Relaxed structures: FeCoPdNi

The amount of Au in FeCoPdNi was varied, by putting it in place of one Ni atom in cells of 32 and 16 atoms. In each cell the atoms and the lattice relaxed.

FeCoPdNi (Pmmm), spin-polarized, relaxed in PBEsol (Quantum ESPRESSO):
{"group": "Pmmm", "cell": {"a": 3.567, "b": 3.584, "c": 3.69}, "sites": [["Co", "1f", 0.5, 0.5, 0], ["Fe", "1a", 0, 0, 0], ["Ni", "1d", 0.5, 0, 0.5], ["Pd", "1g", 0, 0.5, 0.5]]}

FeCoPdNi (Pmmm), spin-polarized, relaxed in optB86b-vdW (VASP):
{"group": "Pmmm", "cell": {"a": 3.585, "b": 3.604, "c": 3.721}, "sites": [["Co", "1f", 0.5, 0.5, 0], ["Fe", "1a", 0, 0, 0], ["Ni", "1d", 0.5, 0, 0.5], ["Pd", "1g", 0, 0.5, 0.5]]}

FeCoPdNi (Pmmm), spin-polarized, relaxed in LDA (SIESTA):
{"group": "Pmmm", "cell": {"a": 3.521, "b": 3.552, "c": 3.647}, "sites": [["Co", "1f", 0.5, 0.5, 0], ["Fe", "1a", 0, 0, 0], ["Ni", "1d", 0.5, 0, 0.5], ["Pd", "1g", 0, 0.5, 0.5]]}

Au substituting for Ni in FeCoPdNi (Pmmm), 25% Au, spin-polarized, relaxed in PBEsol (Quantum ESPRESSO):
{"group": "Immm", "cell": {"a": 7.252, "b": 7.267, "c": 7.436}, "sites": [["Au", "2b", 0, 0.5, 0.5], ["Co", "8l", 0, 0.2412, 0.2492], ["Fe", "8m", 0.2385, 0, 0.2522], ["Ni", "2a", 0, 0, 0], ["Ni", "2c", 0, 0, 0.5], ["Ni", "2d", 0, 0.5, 0], ["Pd", "8n", 0.2433, 0.2564, 0]]}

Au substituting for Ni in FeCoPdNi (Pmmm), 25% Au, spin-polarized, relaxed in optB86b-vdW (VASP):
{"group": "Immm", "cell": {"a": 7.296, "b": 7.31, "c": 7.496}, "sites": [["Au", "2b", 0, 0.5, 0.5], ["Co", "8l", 0, 0.2409, 0.2493], ["Fe", "8m", 0.2385, 0, 0.2523], ["Ni", "2a", 0, 0, 0], ["Ni", "2c", 0, 0, 0.5], ["Ni", "2d", 0, 0.5, 0], ["Pd", "8n", 0.243, 0.2567, 0]]}

Au substituting for Ni in FeCoPdNi (Pmmm), 25% Au, spin-polarized, relaxed in LDA (SIESTA):
{"group": "Immm", "cell": {"a": 7.18, "b": 7.195, "c": 7.339}, "sites": [["Au", "2b", 0, 0.5, 0.5], ["Co", "8l", 0, 0.2403, 0.2489], ["Fe", "8m", 0.2373, 0, 0.2524], ["Ni", "2a", 0, 0, 0], ["Ni", "2c", 0, 0, 0.5], ["Ni", "2d", 0, 0.5, 0], ["Pd", "8n", 0.2428, 0.2569, 0]]}
